Relaxed structures: Co2Se3

A uniaxial stress strained Co2Se3 along [001]. Positive strain is tensile. The atoms and the rest of the lattice relaxed, so that the only stress is the imposed one.

Co2Se3 (P21/m), -0.5% uniaxial strain along [001], relaxed in r2SCAN (VASP):
{"group": "P2_1/m", "cell": {"a": 6.137, "b": 3.499, "c": 8.239, "beta": 102.93}, "sites": [["Co", "2e", 0.1417, 0.75, 0.1713], ["Co", "2e", 0.2711, 0.75, 0.5166], ["Se", "2e", 0.0382, 0.25, 0.3467], ["Se", "2e", 0.216, 0.25, 0.0019], ["Se", "2e", 0.4775, 0.25, 0.6611]]}

Co2Se3 (P21/m), -0.5% uniaxial strain along [001], relaxed in PBEsol (VASP):
{"group": "P2_1/m", "cell": {"a": 5.948, "b": 3.509, "c": 7.923, "beta": 101.69}, "sites": [["Co", "2e", 0.1387, 0.75, 0.1814], ["Co", "2e", 0.284, 0.75, 0.5134], ["Se", "2e", 0.0392, 0.25, 0.349], ["Se", "2e", 0.2205, 0.25, 0.0047], ["Se", "2e", 0.4653, 0.25, 0.6792]]}

Co2Se3 (P21/m), +0.5% uniaxial strain along [001], relaxed in r2SCAN (VASP):
{"group": "P2_1/m", "cell": {"a": 6.129, "b": 3.491, "c": 8.323, "beta": 103.2}, "sites": [["Co", "2e", 0.141, 0.75, 0.1712], ["Co", "2e", 0.2707, 0.75, 0.516], ["Se", "2e", 0.037, 0.25, 0.3466], ["Se", "2e", 0.2162, 0.25, 0.0035], ["Se", "2e", 0.4784, 0.25, 0.6598]]}

Co2Se3 (P21/m), +0.5% uniaxial strain along [001], relaxed in PBEsol (VASP):
{"group": "P2_1/m", "cell": {"a": 5.933, "b": 3.5, "c": 8.004, "beta": 101.91}, "sites": [["Co", "2e", 0.1372, 0.75, 0.1818], ["Co", "2e", 0.2839, 0.75, 0.5123], ["Se", "2e", 0.0376, 0.25, 0.3488], ["Se", "2e", 0.221, 0.25, 0.0067], ["Se", "2e", 0.4655, 0.25, 0.6782]]}

Co2Se3 (P21/m), +1% uniaxial strain along [001], relaxed in r2SCAN (VASP):
{"group": "P2_1/m", "cell": {"a": 6.127, "b": 3.487, "c": 8.364, "beta": 103.35}, "sites": [["Co", "2e", 0.1407, 0.75, 0.1711], ["Co", "2e", 0.2705, 0.75, 0.5159], ["Se", "2e", 0.0365, 0.25, 0.3467], ["Se", "2e", 0.2163, 0.25, 0.0043], ["Se", "2e", 0.479, 0.25, 0.659]]}

Co2Se3 (P21/m), +1% uniaxial strain along [001], relaxed in PBEsol (VASP):
{"group": "P2_1/m", "cell": {"a": 5.923, "b": 3.495, "c": 8.044, "beta": 102.02}, "sites": [["Co", "2e", 0.1363, 0.75, 0.1821], ["Co", "2e", 0.2844, 0.75, 0.5116], ["Se", "2e", 0.0369, 0.25, 0.3489], ["Se", "2e", 0.2212, 0.25, 0.0079], ["Se", "2e", 0.4655, 0.25, 0.6781]]}

Co2Se3 (P21/m), +1% uniaxial strain along [001], other dimensions held, relaxed in r2SCAN (VASP):
{"group": "P2_1/m", "cell": {"a": 6.136, "b": 3.495, "c": 8.364, "beta": 103.16}, "sites": [["Co", "2e", 0.1407, 0.75, 0.1711], ["Co", "2e", 0.2707, 0.75, 0.5159], ["Se", "2e", 0.0372, 0.25, 0.347], ["Se", "2e", 0.2154, 0.25, 0.004], ["Se", "2e", 0.4787, 0.25, 0.659]]}

Co2Se3 (P21/m), +1% uniaxial strain along [001], other dimensions held, relaxed in PBEsol (VASP):
{"group": "P2_1/m", "cell": {"a": 5.941, "b": 3.504, "c": 8.044, "beta": 101.9}, "sites": [["Co", "2e", 0.1364, 0.75, 0.1822], ["Co", "2e", 0.2843, 0.75, 0.5118], ["Se", "2e", 0.0374, 0.25, 0.3491], ["Se", "2e", 0.2199, 0.25, 0.0078], ["Se", "2e", 0.4657, 0.25, 0.6776]]}
